Relaxed structures: Y3Sc4N7

In Y3Sc4N7, one N atom in 14 (site 3 of 4) was replaced by C or S. All runs used one cell of 28 atoms, in which the atoms and the lattice relaxed.

Y3Sc4N7 (Immm), relaxed in SOGGA11 (VASP):
{"group": "Immm", "cell": {"a": 3.304, "b": 4.682, "c": 23.152}, "sites": [["N", "2d", 0, 0.5, 0], ["N", "4j", 0, 0.5, 0.1423], ["N", "4j", 0, 0.5, 0.2808], ["N", "4j", 0, 0.5, 0.4273], ["Sc", "4i", 0, 0, 0.2848], ["Sc", "4i", 0, 0, 0.428], ["Y", "2a", 0, 0, 0], ["Y", "4i", 0, 0, 0.1445]]}

Y3Sc4N7 (Immm), relaxed in r2SCAN+D3(BJ) (our DFT code):
{"group": "Immm", "cell": {"a": 3.295, "b": 4.676, "c": 23.105}, "sites": [["N", "2d", 0, 0.5, 0], ["N", "4j", 0, 0.5, 0.1421], ["N", "4j", 0, 0.5, 0.2799], ["N", "4j", 0, 0.5, 0.4271], ["Sc", "4i", 0, 0, 0.2846], ["Sc", "4i", 0, 0, 0.4279], ["Y", "2a", 0, 0, 0], ["Y", "4i", 0, 0, 0.1447]]}

Y3Sc4N7 (Immm), relaxed in HSE06 (our DFT code):
{"group": "Immm", "cell": {"a": 3.298, "b": 4.683, "c": 23.127}, "sites": [["N", "2d", 0, 0.5, 0], ["N", "4j", 0, 0.5, 0.1421], ["N", "4j", 0, 0.5, 0.28], ["N", "4j", 0, 0.5, 0.4271], ["Sc", "4i", 0, 0, 0.2846], ["Sc", "4i", 0, 0, 0.4279], ["Y", "2a", 0, 0, 0], ["Y", "4i", 0, 0, 0.1446]]}

C substituting for N (site 3 of 4) in Y3Sc4N7 (Immm), 1 in 14, spin-polarized, relaxed in r2SCAN (our DFT code):
28
Lattice="-3.3242 4.6799 0 -3.3242 -4.6799 0 1.6621 2.34 11.6609" pbc="T T T"
Sc -4.963 2.34 1.644
Sc -1.686 2.34 1.644
N -4.986 0 1.692
N -1.662 0 1.692
C -3.324 -2.34 3.31
N -3.324 2.34 3.309
Y -3.324 0.031 3.373
Y -3.324 4.649 3.373
N -4.986 0 5.139
N -1.662 0 5.139
Sc -4.976 2.34 5.064
Sc -1.672 2.34 5.064
N -3.324 2.34 6.549
Sc -3.324 -0.008 6.642
Sc -0.001 0.008 6.642
N 0 2.34 6.56
N -1.662 0 8.345
Y -4.986 2.338 8.299
Y -1.662 2.342 8.299
N -1.662 4.68 8.346
Sc -3.317 0 9.972
Sc -0.007 0 9.972
N -3.324 2.34 9.964
N 0 2.34 9.964
N -1.662 0 11.613
Y -1.662 -2.331 11.653
Y -1.662 2.331 11.653
N -1.662 4.68 11.656

C substituting for N (site 3 of 4) in Y3Sc4N7 (Immm), 1 in 14, spin-polarized, relaxed in PBEsol (our DFT code):
28
Lattice="-3.2943 4.6522 0 -3.2944 -4.6522 0 1.6472 2.3261 11.5647" pbc="T T T"
Sc -4.935 2.326 1.634
Sc -1.654 2.326 1.634
N -4.941 0 1.673
N -1.647 0 1.673
C -3.294 -2.326 3.289
Y -3.294 0.03 3.345
N -3.294 2.326 3.292
Y -3.294 4.622 3.345
Sc -4.94 2.326 5.008
Sc -1.648 2.326 5.008
N -4.941 0 5.1
N -1.647 0 5.1
N -3.294 2.326 6.496
N 0 2.326 6.506
Sc -3.294 -0.004 6.585
Sc 0 0.004 6.585
Y -4.942 2.325 8.223
Y -1.647 2.327 8.223
N -1.647 0 8.284
N -1.647 4.652 8.284
Sc -3.29 0 9.887
Sc -0.005 0 9.887
N -3.294 2.326 9.88
N 0 2.326 9.88
N -1.647 0 11.534
Y -1.647 -2.322 11.559
Y -1.647 2.322 11.559
N -1.647 4.652 11.561

C substituting for N (site 3 of 4) in Y3Sc4N7 (Immm), 1 in 14, spin-polarized, relaxed in SOGGA11 (VASP):
28
Lattice="-3.3174 4.676 0 -3.3175 -4.6761 0 1.6588 2.338 11.6411" pbc="T T T"
Sc -4.964 2.338 1.638
Sc -1.671 2.338 1.638
N -4.976 0 1.68
N -1.659 0 1.68
C -3.318 -2.338 3.31
N -3.317 2.338 3.313
Y -3.317 0.035 3.365
Y -3.317 4.641 3.365
Sc -4.971 2.338 5.046
Sc -1.664 2.338 5.046
N -4.976 0 5.115
N -1.659 0 5.115
Sc -3.317 -0.005 6.638
Sc 0 0.005 6.638
N -3.317 2.338 6.558
N 0 2.338 6.57
N -1.659 0 8.327
Y -4.977 2.337 8.285
Y -1.658 2.339 8.285
N -1.659 4.676 8.329
N 0 2.338 9.95
Sc -3.313 0 9.957
Sc -0.004 0 9.957
N -3.317 2.338 9.95
Y -1.659 -2.332 11.635
N -1.659 0 11.601
Y -1.659 2.332 11.635
N -1.659 4.676 11.63

C substituting for N (site 3 of 4) in Y3Sc4N7 (Immm), 1 in 14, spin-polarized, relaxed in r2SCAN+D3(BJ) (our DFT code):
28
Lattice="-3.312 4.6624 0 -3.312 -4.6624 0 1.656 2.3312 11.6175" pbc="T T T"
Sc -4.945 2.331 1.638
Sc -1.679 2.331 1.638
N -4.968 0 1.686
N -1.656 0 1.686
C -3.312 -2.331 3.296
N -3.312 2.331 3.299
Y -3.312 0.029 3.362
Y -3.312 4.634 3.362
Sc -4.957 2.331 5.043
Sc -1.668 2.331 5.043
N -4.968 0 5.12
N -1.656 0 5.12
N -3.312 2.331 6.524
N 0 2.331 6.535
Sc -3.311 -0.008 6.62
Sc -0.001 0.008 6.62
N -1.656 0 8.312
Y -4.968 2.329 8.267
Y -1.656 2.333 8.267
N -1.656 4.662 8.314
Sc -3.306 0 9.936
Sc -0.006 0 9.936
N -3.312 2.331 9.927
N 0 2.331 9.927
Y -1.656 -2.323 11.611
N -1.656 0 11.571
Y -1.656 2.323 11.611
N -1.656 4.662 11.61

S substituting for N (site 3 of 4) in Y3Sc4N7 (Immm), 1 in 14, relaxed in r2SCAN (our DFT code):
28
Lattice="-3.328 4.7704 0 -3.3286 -4.7708 0 1.6643 2.3854 11.7279" pbc="T T T"
Sc -4.915 2.385 1.507
Sc -1.741 2.385 1.507
N -4.992 0 1.673
N -1.664 0 1.673
S -3.328 -2.386 3.346
N -3.328 2.385 3.319
Y -3.328 0.171 3.388
Y -3.328 4.599 3.388
N -4.992 0 5.189
N -1.664 0 5.189
Sc -4.937 2.384 5.209
Sc -1.719 2.386 5.209
N -3.328 2.385 6.617
N 0 2.385 6.61
Sc -3.328 -0.029 6.697
Sc -0.001 0.029 6.697
N -1.664 0 8.41
Y -4.992 2.383 8.379
Y -1.665 2.387 8.379
N -1.664 4.771 8.414
Sc -3.323 -0.001 9.986
Sc -0.005 0.001 9.986
N -3.328 2.385 10.016
N 0 2.385 10.018
Y -1.664 -2.357 11.706
N -1.664 0 11.707
Y -1.664 2.357 11.706
N -1.664 4.771 11.724

S substituting for N (site 3 of 4) in Y3Sc4N7 (Immm), 1 in 14, relaxed in PBEsol (our DFT code):
28
Lattice="-3.3028 4.7317 0 -3.3036 -4.7323 0 1.6518 2.3662 11.6338" pbc="T T T"
Sc -4.878 2.366 1.501
Sc -1.728 2.366 1.501
N -4.955 0 1.661
N -1.652 0 1.661
S -3.303 -2.366 3.318
N -3.303 2.366 3.291
Y -3.303 0.164 3.365
Y -3.303 4.568 3.365
N -4.955 0 5.143
N -1.652 0 5.143
Sc -4.9 2.365 5.159
Sc -1.706 2.366 5.159
Sc -3.303 -0.026 6.649
Sc -0.001 0.025 6.649
N -3.303 2.366 6.568
N 0 2.366 6.555
N -1.652 0 8.338
Y -4.955 2.365 8.307
Y -1.651 2.367 8.307
N -1.651 4.732 8.342
Sc -3.3 -0.001 9.911
Sc -0.004 0.001 9.911
N -3.303 2.366 9.937
N 0 2.366 9.938
Y -1.652 -2.34 11.612
N -1.652 0 11.614
Y -1.652 2.34 11.612
N -1.651 4.732 11.624

S substituting for N (site 3 of 4) in Y3Sc4N7 (Immm), 1 in 14, relaxed in SOGGA11 (VASP):
28
Lattice="-3.325 4.755 0 -3.3256 -4.7554 0 1.6628 2.3777 11.7069" pbc="T T T"
Sc -4.914 2.377 1.51
Sc -1.736 2.377 1.51
N -4.988 0 1.667
N -1.663 0 1.667
S -3.325 -2.378 3.341
N -3.325 2.377 3.328
Y -3.325 0.167 3.381
Y -3.325 4.588 3.381
N -4.988 0 5.158
N -1.663 0 5.157
Sc -4.927 2.377 5.19
Sc -1.723 2.378 5.19
N -3.325 2.377 6.627
N 0 2.378 6.615
Sc -3.325 -0.028 6.693
Sc -0.001 0.028 6.693
N -1.663 0 8.385
Y -4.987 2.377 8.364
Y -1.663 2.378 8.364
N -1.662 4.755 8.388
Sc -3.324 -0.001 9.977
Sc -0.001 0.001 9.977
N -3.325 2.377 10.003
N 0 2.378 10.004
Y -1.663 -2.351 11.684
N -1.663 0 11.686
Y -1.663 2.351 11.684
N -1.662 4.755 11.689

S substituting for N (site 3 of 4) in Y3Sc4N7 (Immm), 1 in 14, relaxed in r2SCAN+D3(BJ) (our DFT code):
28
Lattice="-3.3153 4.7513 0 -3.316 -4.7518 0 1.658 2.3759 11.6815" pbc="T T T"
Sc -4.896 2.375 1.503
Sc -1.735 2.376 1.503
N -4.973 0 1.668
N -1.658 0 1.667
S -3.316 -2.376 3.332
N -3.315 2.376 3.306
Y -3.315 0.169 3.377
Y -3.316 4.582 3.377
N -4.973 0 5.168
N -1.658 0 5.168
Sc -4.918 2.375 5.185
Sc -1.713 2.376 5.185
N -3.315 2.376 6.592
N 0 2.376 6.582
Sc -3.315 -0.029 6.673
Sc -0.001 0.028 6.673
Y -4.973 2.374 8.343
Y -1.658 2.377 8.343
N -1.658 0 8.374
N -1.658 4.751 8.378
Sc -3.311 -0.001 9.949
Sc -0.004 0.001 9.949
N -3.315 2.376 9.977
N 0 2.376 9.978
Y -1.658 -2.348 11.66
N -1.658 0 11.66
Y -1.658 2.348 11.66
N -1.658 4.751 11.674
